Computed properties of NaHV2O6 (R3)

NaHV2O6 was built from LiHV2O6 (R3; itself made from LiNbO3 by substitution) by replacing Li by Na.

Quantum ESPRESSO relaxed the cell in PBEsol, with GBRV 1.5 ultrasoft PBEsol pseudopotentials, cutoffs of 50 Ry for the orbitals and 400 Ry for the density, and Gaussian smearing of 0.02 eV. A copy was also relaxed with the machine-learned potential PET-MAD-S 1.6.

Computing times, on virtual CPUs of a shared server
Method | k-points | One run
PBEsol (Quantum ESPRESSO) | 6×6×6 | 2.8 min on 2 CPUs
PET-MAD-S 1.6 | n/a | under 1 s on 1 CPU
One run is the wall time to compute the 10-atom cell from scratch, at fixed geometry with those k-points, plus any analysis of its bands, orbitals and charges, which differs between methods.

A machine-learned potential finds that this structure, once disturbed, distorts and gains at least 162 meV per atom.

The crystal is trigonal (R3). Its primitive cell in extended XYZ format, in Å:
10
Lattice="2.384 1.3764 5.4692 -2.384 1.3764 5.4692 0 -2.7528 5.4692" pbc="T T T"
H 0 0 7.021
Na 0 0 10.605
O -0.73 -1.318 7.007
O 1.506 0.027 7.007
O -0.776 1.291 7.007
O 0.925 1.518 9.092
O -1.777 0.042 9.092
O 0.852 -1.56 9.092
V 0 0 13.861
V 0 0 2.253

Na has 6 O at 2.33 to 2.50 Å; V has 6 O at 1.69 to 2.16 Å; H has 3 O at 1.51 Å.

At 0 K, PET-MAD-S 1.6 finds it unstable, with imaginary vibration at the zone centre (down to 1512i cm⁻¹).

Band gap (eV): PBEsol gives 2.21
Formation energy (eV/atom): PBEsol gives −1.999
Volume per atom (Å³): PBEsol gives 10.77, PET-MAD-S 1.6 gives 10.76

In PBEsol the gap is nearly direct; the valence edge is mainly O p; the conduction edge is mainly V d.